Crystal record: TiNbMg (Imm2)

TiNbMg was built from TiNbAl (Imm2) by replacing Al by Mg.

Method
Structure relaxed by r2SCAN in our DFT code. Relaxed separately: PBEsol (our DFT code).

Computing times, on virtual CPUs of a shared AMD EPYC server
Method | k-points | One run
r2SCAN (our DFT code) | 14×14×14 | 1.7 min on 1 CPU
PBEsol (our DFT code) | 14×14×14 | 60 s on 1 CPU
r2SCAN+SOC (our DFT code) | 14×14×14 | 3.8 min on 4 CPUs
HSE06 (our DFT code) | 11×11×11 | 82 s on 6 CPUs
HISS (our DFT code) | 11×11×11 | 68 s on 6 CPUs
RPA@r2SCAN (VASP) | n/a | not given
One run is the wall time to compute the 3-atom cell from scratch, at fixed geometry with those k-points, plus any analysis of its bands, orbitals and charges, which differs between methods. The RPA's time for a cell covers about twenty starts of its program, on the primitive cell and several k-meshes, which count as one run.

The plasma energy is the unscreened one, from the bands' slopes on the Fermi surface, which was sampled on a fine grid of its own, and not on the k-mesh. It is not the plasmon's energy, which is shifted by transitions between bands. Among metals that have been measured, Drude fits to optical data mostly come within 10% of such values for simple and noble metals. They are up to about 40% lower for transition metals and their compounds, and lower still for strongly correlated ones. The mean over directions is a root mean square. The resistivity is only the part that phonons cause in a perfect, ordered crystal, by the Boltzmann equation with harmonic phonons and no thermal expansion. In tests, half of 74 compounds measured 1.1 to 2 times r2SCAN's value, or 1.2 to 2.1 times PBEsol's, in part from their defects. A quarter measured more, carbides often several times as much, and a few about a third less than was computed. The mean over directions is the inverse of the mean conductivity, and is near a polycrystal's value.

Structure
{"space_group": "Imm2 (No. 44)", "abc_angstrom": [2.951, 3.985, 9.429], "angles": [90, 90, 90], "sites": [["Mg", "2a", 0, 0, 0.3363], ["Ti", "2a", 0, 0, 0.0102], ["Nb", "2a", 0, 0, 0.6596]]}

Stability
At 0 K, r2SCAN finds no imaginary vibration in a supercell of 375 atoms. In r2SCAN it is unstable against its elements. The RPA's numerical error is about 5 meV per atom in a crystal with a clear gap and 15 in one without, or at times three times that, so it doesn't resolve smaller differences. In RPA@r2SCAN (VASP), at the r2SCAN geometry, this crystal's formation energy from the elements is 0.177 eV/atom.

Properties
Property | Method and value
Formation energy (eV/atom) | r2SCAN gives 0.182, PBEsol gives 0.199
Volume per atom (Å³) | r2SCAN gives 18.48, PBEsol gives 18.02
Resistivity from phonons at 300 K (mean over directions), in μΩ cm | r2SCAN gives 29.6, PBEsol gives 26.2
Drude plasma energy (mean over directions), in eV | r2SCAN gives 3.78, PBEsol gives 3.85

It has no band gap in r2SCAN, and the states at the Fermi level are mainly Ti d and Nb d. It has none in HSE06 or HISS either. Local-orbital PBEsol in the program CP2K has no result, as it failed a test of convergence. The machine-learned potential MACE-MPA-0 has no result, as it relaxes the crystal to another structure.